Relaxed structures: GeSb

Biaxial strain was applied to GeSb in the (001) plane. Positive strain is tensile. The atoms and the rest of the lattice relaxed, so that the only stress is the imposed one.

GeSb (Fm-3m), relaxed in PBE (Quantum ESPRESSO):
{"group": "Fm-3m", "cell": {"a": 5.821}, "sites": [["Ge", "4a", 0, 0, 0], ["Sb", "4b", 0, 0, 0.5]]}

GeSb (Fm-3m), +1% biaxial strain in the (001) plane, relaxed in PBE (Quantum ESPRESSO):
{"group": "I4/mmm", "cell": {"a": 4.157, "c": 5.809}, "sites": [["Ge", "2a", 0, 0, 0], ["Sb", "2b", 0, 0, 0.5]]}

GeSb (Fm-3m), +2% biaxial strain in the (001) plane, relaxed in PBE (Quantum ESPRESSO):
{"group": "I4/mmm", "cell": {"a": 4.199, "c": 5.797}, "sites": [["Ge", "2a", 0, 0, 0], ["Sb", "2b", 0, 0, 0.5]]}

GeSb (Fm-3m), +3% biaxial strain in the (001) plane, relaxed in PBE (Quantum ESPRESSO):
{"group": "I4/mmm", "cell": {"a": 4.24, "c": 5.776}, "sites": [["Ge", "2a", 0, 0, 0], ["Sb", "2b", 0, 0, 0.5]]}

GeSb (Fm-3m), +3% biaxial strain in the (001) plane, other dimensions held, relaxed in PBE (Quantum ESPRESSO):
{"group": "I4/mmm", "cell": {"a": 4.24, "c": 5.821}, "sites": [["Ge", "2a", 0, 0, 0], ["Sb", "2b", 0, 0, 0.5]]}
